Relaxed structures: CdSe

Films of CdSe with (110) faces were cut to different thicknesses. Each has the bulk's composition, and bare surfaces. The in-plane lattice was held at the bulk's, and all atoms relaxed.

The (110) surface of CdSe (F-43m), 17.2 Å film, relaxed in PBEsol (GPAW):
16
Lattice="6.0733 0 0 0 4.2945 0 0 0 28.0708" pbc="T T F"
Se 1.47 0 6.315
Cd 2.669 2.147 7.061
Cd 0.088 0 8.526
Se 4.639 2.147 8.727
Se 1.567 0 10.754
Cd 3.095 2.147 10.879
Cd 0.069 0 12.909
Se 4.623 2.147 13.002
Se 1.586 0 15.068
Cd 3.105 2.147 15.162
Cd 0.058 0 17.192
Se 4.604 2.147 17.317
Se 1.603 0 19.344
Cd 3.125 2.147 19.544
Cd 5.706 0 21.009
Se 4.507 2.147 21.756
